Relaxed structures: Sn3GeSe8

In Sn3GeSe8, every Se atom was replaced by O, S or Te. Each began in the structure of Sn3GeSe8, and the atoms and the lattice relaxed within its symmetry.

Sn3GeSe8 (P2/m), relaxed in PBE+D3(BJ) (VASP):
{"group": "P2/m", "cell": {"a": 8.83, "b": 3.79, "c": 8.9, "beta": 95.39}, "sites": [["Ge", "1a", 0, 0, 0], ["Se", "2m", 0.0346, 0, 0.715], ["Se", "2m", 0.4759, 0, 0.8053], ["Se", "2n", 0.2033, 0.5, 0.0571], ["Se", "2n", 0.2795, 0.5, 0.4584], ["Sn", "1g", 0.5, 0, 0.5], ["Sn", "2n", 0.2545, 0.5, 0.7619]]}

Sn3GeSe8 (P2/m), relaxed in PBE+D3 (CP2K):
{"group": "P2/m", "cell": {"a": 9.022, "b": 3.825, "c": 9.069, "beta": 94.02}, "sites": [["Ge", "1a", 0, 0, 0], ["Se", "2m", 0.0366, 0, 0.7188], ["Se", "2m", 0.4698, 0, 0.8014], ["Se", "2n", 0.1993, 0.5, 0.0528], ["Se", "2n", 0.2835, 0.5, 0.4608], ["Sn", "1g", 0.5, 0, 0.5], ["Sn", "2n", 0.2529, 0.5, 0.7609]]}

Sn3GeO8 (P2/m), relaxed in PBE+D3(BJ) (VASP):
{"group": "P2/m", "cell": {"a": 7.058, "b": 3.148, "c": 7.178, "beta": 99.64}, "sites": [["Ge", "1a", 0, 0, 0], ["O", "2m", 0.0507, 0, 0.7465], ["O", "2m", 0.4504, 0, 0.7855], ["O", "2n", 0.1812, 0.5, 0.0392], ["O", "2n", 0.3012, 0.5, 0.484], ["Sn", "1g", 0.5, 0, 0.5], ["Sn", "2n", 0.2523, 0.5, 0.7678]]}

Sn3GeO8 (P2/m), relaxed in PBE+D3 (CP2K):
{"group": "P2/m", "cell": {"a": 7.109, "b": 3.166, "c": 7.237, "beta": 99.28}, "sites": [["Ge", "1a", 0, 0, 0], ["O", "2m", 0.0512, 0, 0.7476], ["O", "2m", 0.4506, 0, 0.7858], ["O", "2n", 0.1807, 0.5, 0.0392], ["O", "2n", 0.3012, 0.5, 0.4846], ["Sn", "1g", 0.5, 0, 0.5], ["Sn", "2n", 0.2527, 0.5, 0.7687]]}

Sn3GeS8 (P2/m), relaxed in PBE+D3(BJ) (VASP):
{"group": "P2/m", "cell": {"a": 8.495, "b": 3.606, "c": 8.547, "beta": 94.26}, "sites": [["Ge", "1a", 0, 0, 0], ["S", "2m", 0.037, 0, 0.7219], ["S", "2m", 0.4667, 0, 0.7989], ["S", "2n", 0.1967, 0.5, 0.0501], ["S", "2n", 0.2853, 0.5, 0.4623], ["Sn", "1g", 0.5, 0, 0.5], ["Sn", "2n", 0.2518, 0.5, 0.7604]]}

Sn3GeS8 (P2/m), relaxed in PBE+D3 (CP2K):
{"group": "P2/m", "cell": {"a": 8.592, "b": 3.643, "c": 8.637, "beta": 94.12}, "sites": [["Ge", "1a", 0, 0, 0], ["S", "2m", 0.0373, 0, 0.7232], ["S", "2m", 0.4654, 0, 0.7984], ["S", "2n", 0.1954, 0.5, 0.0496], ["S", "2n", 0.2861, 0.5, 0.4631], ["Sn", "1g", 0.5, 0, 0.5], ["Sn", "2n", 0.2515, 0.5, 0.7609]]}

Sn3GeTe8 (P2/m), relaxed in PBE+D3(BJ) (VASP):
{"group": "P2/m", "cell": {"a": 9.138, "b": 4.268, "c": 9.438, "beta": 105.92}, "sites": [["Ge", "1a", 0, 0, 0], ["Sn", "1g", 0.5, 0, 0.5], ["Sn", "2n", 0.2529, 0.5, 0.7573], ["Te", "2m", 0.015, 0, 0.6908], ["Te", "2m", 0.4992, 0, 0.1755], ["Te", "2n", 0.2262, 0.5, 0.0726], ["Te", "2n", 0.2571, 0.5, 0.4365]]}

Sn3GeTe8 (P2/m), relaxed in PBE+D3 (CP2K):
{"group": "P2/m", "cell": {"a": 9.24, "b": 4.342, "c": 9.513, "beta": 107.28}, "sites": [["Ge", "1a", 0, 0, 0], ["Sn", "1g", 0.5, 0, 0.5], ["Sn", "2n", 0.2524, 0.5, 0.7553], ["Te", "2m", 0.0137, 0, 0.6893], ["Te", "2m", 0.4998, 0, 0.1748], ["Te", "2n", 0.2275, 0.5, 0.0712], ["Te", "2n", 0.2567, 0.5, 0.433]]}

Sn3GeS8 (P2/m), held on the lattice of Sn3GeSe8, relaxed in PBE+D3(BJ) (VASP):
{"group": "P2/m", "cell": {"a": 8.831, "b": 3.791, "c": 8.901, "beta": 95.32}, "sites": [["Ge", "1a", 0, 0, 0], ["S", "2m", 0.0436, 0, 0.731], ["S", "2m", 0.4567, 0, 0.7911], ["S", "2n", 0.1908, 0.5, 0.0428], ["S", "2n", 0.294, 0.5, 0.4706], ["Sn", "1g", 0.5, 0, 0.5], ["Sn", "2n", 0.2511, 0.5, 0.7616]]}

Sn3GeS8 (P2/m), held on the lattice of Sn3GeSe8, relaxed in PBE+D3 (CP2K):
{"group": "P2/m", "cell": {"a": 9.022, "b": 3.826, "c": 9.069, "beta": 93.98}, "sites": [["Ge", "1a", 0, 0, 0], ["S", "2m", 0.0457, 0, 0.7343], ["S", "2m", 0.4533, 0, 0.7891], ["S", "2n", 0.1875, 0.5, 0.0408], ["S", "2n", 0.2967, 0.5, 0.4729], ["Sn", "1g", 0.5, 0, 0.5], ["Sn", "2n", 0.2506, 0.5, 0.7624]]}
